Relaxed structures: Cd7S5Se2

Biaxial strain was applied to Cd7S5Se2 in the (0001) plane. Positive strain is tensile. Indices refer to the conventional cell of the ordered crystal (R3m). On the cubic axes of the simpler crystal in which S and Se aren't told apart, (0001) is of the type {111}. The atoms and the rest of the lattice relaxed, so that the only stress is the imposed one.

Cd7S5Se2 (R3m), -1.5% biaxial strain in the (0001) plane, relaxed in PBE (Quantum ESPRESSO):
{"group": "R3m", "cell": {"a": 4.186, "c": 73.857}, "sites": [["Cd", "3a", 0, 0, 0.1448], ["Cd", "3a", 0, 0, 0.2843], ["Cd", "3a", 0, 0, 0.4317], ["Cd", "3a", 0, 0, 0.5711], ["Cd", "3a", 0, 0, 0.7147], ["Cd", "3a", 0, 0, 0.858], ["Cd", "3a", 0, 0, 0.9975], ["S", "3a", 0, 0, 0.1795], ["S", "3a", 0, 0, 0.3191], ["S", "3a", 0, 0, 0.4663], ["S", "3a", 0, 0, 0.6059], ["S", "3a", 0, 0, 0.8927], ["Se", "3a", 0, 0, 0.0337], ["Se", "3a", 0, 0, 0.7508]]}

Cd7S5Se2 (R3m), -3% biaxial strain in the (0001) plane, relaxed in PBE (Quantum ESPRESSO):
{"group": "R3m", "cell": {"a": 4.122, "c": 74.794}, "sites": [["Cd", "3a", 0, 0, 0.145], ["Cd", "3a", 0, 0, 0.2846], ["Cd", "3a", 0, 0, 0.432], ["Cd", "3a", 0, 0, 0.5714], ["Cd", "3a", 0, 0, 0.715], ["Cd", "3a", 0, 0, 0.8582], ["Cd", "3a", 0, 0, 0.9978], ["S", "3a", 0, 0, 0.1792], ["S", "3a", 0, 0, 0.3188], ["S", "3a", 0, 0, 0.466], ["S", "3a", 0, 0, 0.6056], ["S", "3a", 0, 0, 0.8924], ["Se", "3a", 0, 0, 0.0335], ["Se", "3a", 0, 0, 0.7505]]}

Cd7S5Se2 (R3m), -4.5% biaxial strain in the (0001) plane, relaxed in PBE (Quantum ESPRESSO):
{"group": "R3m", "cell": {"a": 4.058, "c": 75.726}, "sites": [["Cd", "3a", 0, 0, 0.1453], ["Cd", "3a", 0, 0, 0.2849], ["Cd", "3a", 0, 0, 0.4322], ["Cd", "3a", 0, 0, 0.5717], ["Cd", "3a", 0, 0, 0.7153], ["Cd", "3a", 0, 0, 0.8585], ["Cd", "3a", 0, 0, 0.9981], ["S", "3a", 0, 0, 0.1789], ["S", "3a", 0, 0, 0.3185], ["S", "3a", 0, 0, 0.4657], ["S", "3a", 0, 0, 0.6053], ["S", "3a", 0, 0, 0.8921], ["Se", "3a", 0, 0, 0.0332], ["Se", "3a", 0, 0, 0.7502]]}

Cd7S5Se2 (R3m), -4.5% biaxial strain in the (0001) plane, other dimensions held, relaxed in PBE (Quantum ESPRESSO):
{"group": "R3m", "cell": {"a": 4.058, "c": 72.942}, "sites": [["Cd", "3a", 0, 0, 0.1451], ["Cd", "3a", 0, 0, 0.2845], ["Cd", "3a", 0, 0, 0.432], ["Cd", "3a", 0, 0, 0.5713], ["Cd", "3a", 0, 0, 0.7149], ["Cd", "3a", 0, 0, 0.8582], ["Cd", "3a", 0, 0, 0.9977], ["S", "3a", 0, 0, 0.1793], ["S", "3a", 0, 0, 0.3188], ["S", "3a", 0, 0, 0.4662], ["S", "3a", 0, 0, 0.6056], ["S", "3a", 0, 0, 0.8925], ["Se", "3a", 0, 0, 0.0334], ["Se", "3a", 0, 0, 0.7505]]}
